Relaxed structures: CoPd3Ni2

Films of CoPd3Ni2 with (100) faces were cut to different thicknesses. Each has the bulk's composition, and bare surfaces. Indices refer to the conventional cell of the ordered crystal (C2/m). The in-plane lattice was held at the bulk's, and all atoms relaxed.

The (100) surface of CoPd3Ni2 (C2/m), 6.4 Å film, spin-polarized, relaxed in LDA (Quantum ESPRESSO):
6
Lattice="2.6291 0 0 0 4.4091 0 0 0 17.2863" pbc="T T F"
Pd 1.315 3.803 6.446
Ni 0 1.667 6.677
Pd 0 0.151 8.643
Co 1.315 2.356 8.643
Ni 0 3.045 10.61
Pd 1.315 0.909 10.84

The (100) surface of CoPd3Ni2 (C2/m), 12.8 Å film, spin-polarized, relaxed in LDA (Quantum ESPRESSO):
12
Lattice="2.6291 0 0 0 4.4091 0 0 0 23.6954" pbc="T T F"
Pd 1.315 3.85 6.427
Ni 0 1.713 6.7
Pd 0 0.142 8.635
Co 1.315 2.38 8.653
Pd 1.315 0.941 10.775
Ni 0 3.138 10.761
Pd 0 1.717 12.92
Ni 1.315 3.93 12.934
Co 0 0.278 15.043
Pd 1.315 2.516 15.061
Ni 1.315 0.945 16.995
Pd 0 3.217 17.268

The (100) surface of CoPd3Ni2 (C2/m), 19.2 Å film, spin-polarized, relaxed in LDA (Quantum ESPRESSO):
18
Lattice="2.6291 0 0 0 4.4091 0 0 0 30.1046" pbc="T T F"
Pd 1.315 3.84 6.424
Ni 0 1.703 6.694
Pd 0 0.138 8.631
Co 1.315 2.375 8.646
Pd 1.315 0.939 10.771
Ni 0 3.139 10.756
Pd 0 1.743 12.905
Ni 1.315 3.96 12.96
Co 0 0.302 15.052
Pd 1.315 2.507 15.052
Ni 1.315 1.054 17.145
Pd 0 3.271 17.199
Ni 0 1.875 19.349
Pd 1.315 4.075 19.334
Pd 0 0.467 21.473
Co 1.315 2.639 21.459
Ni 0 3.311 23.411
Pd 1.315 1.174 23.68
